Relaxed structures: VO2

In VO2, one V atom in 8 was replaced by Zr or Hf. All runs used one cell of 24 atoms, in which the atoms and the lattice relaxed.

VO2 (Pnma), spin-polarized, relaxed in r2SCAN+D3(BJ)-ATM:
{"group": "Pnma", "cell": {"a": 9.219, "b": 2.828, "c": 4.782}, "sites": [["O", "4c", 0.0183, 0.25, 0.2163], ["O", "4c", 0.2346, 0.25, 0.8914], ["V", "4c", 0.1361, 0.75, 0.1018]]}

Zr substituting for V in VO2 (Pnma), 1 in 8, spin-polarized, relaxed in r2SCAN:
24
Lattice="-0.0226 2.9383 -4.862 -0.0226 -2.9383 -4.862 -9.4208 0 -0.044" pbc="T T T"
O -4.473 -0.754 -8.275
O -6.82 0.735 -7.903
V -3.316 0.735 -7.662
V -5.924 -0.662 -6.927
O -2.587 -0.778 -6.679
O -4.887 0.735 -6.291
O -0.374 -2.204 -5.879
O -0.367 0.735 -5.926
O -7.238 -0.565 -5.518
O -7.238 2.034 -5.518
V -1.366 -0.693 -5.303
V -1.366 2.163 -5.303
Zr -8.08 -2.204 -4.661
V -8.143 0.735 -4.378
O -2.27 0.735 -4.286
O -2.203 -2.204 -4.205
O -9.22 -0.612 -3.904
O -9.22 2.081 -3.904
O -4.45 -0.715 -3.413
O -7.004 0.735 -3.079
V -3.455 0.735 -2.901
V -5.901 -0.808 -2.065
O -2.565 -0.691 -1.817
O -5.126 0.735 -1.42

Zr substituting for V in VO2 (Pnma), 1 in 8, spin-polarized, relaxed in PBEsol:
24
Lattice="-0.0136 2.8846 -4.836 -0.0136 -2.8846 -4.836 -9.3691 0 -0.0264" pbc="T T T"
O -4.456 -0.724 -8.254
O -6.741 0.721 -7.885
V -3.402 0.721 -7.637
V -5.929 -0.722 -6.894
O -2.555 -0.716 -6.606
O -4.888 0.721 -6.254
O -0.372 -2.163 -5.873
O -0.277 0.721 -5.861
O -7.166 -0.586 -5.537
O -7.166 2.028 -5.537
V -1.348 -0.685 -5.224
V -1.348 2.127 -5.224
Zr -8.104 -2.163 -4.505
V -8.094 0.721 -4.486
O -2.179 -2.163 -4.176
O -2.234 0.721 -4.208
O -9.211 -0.616 -3.848
O -9.211 2.058 -3.848
O -4.443 -0.718 -3.418
O -6.868 0.721 -3.076
V -3.403 0.721 -2.789
V -5.916 -0.72 -2.058
O -2.542 -0.726 -1.77
O -4.904 0.721 -1.414

Zr substituting for V in VO2 (Pnma), 1 in 8, spin-polarized, relaxed in r2SCAN+D3(BJ)-ATM:
24
Lattice="-0.0214 2.9307 -4.829 -0.0214 -2.9307 -4.829 -9.36 0 -0.0415" pbc="T T T"
O -4.473 -0.752 -8.237
O -6.793 0.733 -7.792
V -3.306 0.733 -7.652
V -5.875 -0.663 -6.837
O -2.553 -0.779 -6.689
O -4.826 0.733 -6.226
O -0.344 -2.198 -5.873
O -0.328 0.733 -5.913
O -7.166 -0.563 -5.418
O -7.166 2.028 -5.418
V -1.342 -0.692 -5.306
V -1.342 2.157 -5.306
Zr -8.044 -2.198 -4.574
V -8.089 0.733 -4.315
O -2.277 0.733 -4.313
O -2.203 -2.198 -4.23
O -9.196 -0.609 -3.865
O -9.196 2.075 -3.865
O -4.452 -0.713 -3.408
O -6.979 0.733 -2.989
V -3.438 0.733 -2.92
V -5.854 -0.802 -2.008
O -2.532 -0.686 -1.86
O -5.058 0.733 -1.381

Hf substituting for V in VO2 (Pnma), 1 in 8, spin-polarized, relaxed in r2SCAN:
24
Lattice="-0.0261 2.9143 -4.8345 -0.0261 -2.9143 -4.8345 -9.4507 0 -0.0502" pbc="T T T"
O -4.503 -0.704 -8.258
O -6.847 0.729 -7.921
V -3.422 0.729 -7.65
V -5.972 -0.641 -6.918
O -2.597 -0.741 -6.614
O -4.904 0.729 -6.218
O -0.366 -2.186 -5.855
O -0.342 0.729 -5.847
O -7.267 -0.573 -5.535
O -7.267 2.031 -5.535
V -1.401 -0.678 -5.249
V -1.401 2.136 -5.249
Hf -8.134 -2.186 -4.686
V -8.193 0.729 -4.341
O -2.176 -2.186 -4.181
O -2.257 0.729 -4.219
O -9.229 -0.626 -3.855
O -9.229 2.083 -3.855
O -4.477 -0.753 -3.423
O -7.013 0.729 -3.086
V -3.467 0.729 -2.797
V -5.946 -0.816 -2.084
O -2.57 -0.716 -1.78
O -5.055 0.729 -1.474

Hf substituting for V in VO2 (Pnma), 1 in 8, spin-polarized, relaxed in PBEsol:
24
Lattice="-0.0068 2.8808 -4.8391 -0.0068 -2.8808 -4.8391 -9.3742 0 -0.013" pbc="T T T"
O -4.442 -0.723 -8.256
O -6.742 0.72 -7.905
V -3.392 0.72 -7.622
V -5.933 -0.717 -6.908
O -2.555 -0.718 -6.587
O -4.888 0.72 -6.262
O -0.352 -2.161 -5.871
O -0.279 0.72 -5.843
O -7.167 -0.588 -5.544
O -7.167 2.029 -5.544
V -1.351 -0.69 -5.209
V -1.351 2.131 -5.209
Hf -8.084 -2.161 -4.55
V -8.112 0.72 -4.473
O -2.162 -2.161 -4.158
O -2.211 0.72 -4.181
O -9.181 -0.63 -3.83
O -9.181 2.071 -3.83
O -4.435 -0.717 -3.417
O -6.863 0.72 -3.081
V -3.409 0.72 -2.78
V -5.926 -0.724 -2.069
O -2.548 -0.722 -1.748
O -4.92 0.72 -1.417

Hf substituting for V in VO2 (Pnma), 1 in 8, spin-polarized, relaxed in r2SCAN+D3(BJ)-ATM:
24
Lattice="-0.0195 2.9103 -4.8116 -0.0195 -2.9103 -4.8116 -9.3651 0 -0.0376" pbc="T T T"
O -4.501 -0.708 -8.232
O -6.801 0.728 -7.793
V -3.382 0.728 -7.664
V -5.893 -0.642 -6.819
O -2.543 -0.745 -6.656
O -4.808 0.728 -6.161
O -0.324 -2.183 -5.85
O -0.295 0.728 -5.846
O -7.162 -0.572 -5.422
O -7.162 2.027 -5.422
V -1.373 -0.677 -5.28
V -1.373 2.132 -5.28
Hf -8.058 -2.183 -4.594
V -8.119 0.728 -4.263
O -2.259 0.728 -4.272
O -2.174 -2.183 -4.227
O -9.178 -0.623 -3.812
O -9.178 2.078 -3.812
O -4.481 -0.747 -3.42
O -6.971 0.728 -2.979
V -3.452 0.728 -2.847
V -5.874 -0.813 -2.007
O -2.524 -0.71 -1.845
O -4.964 0.728 -1.43
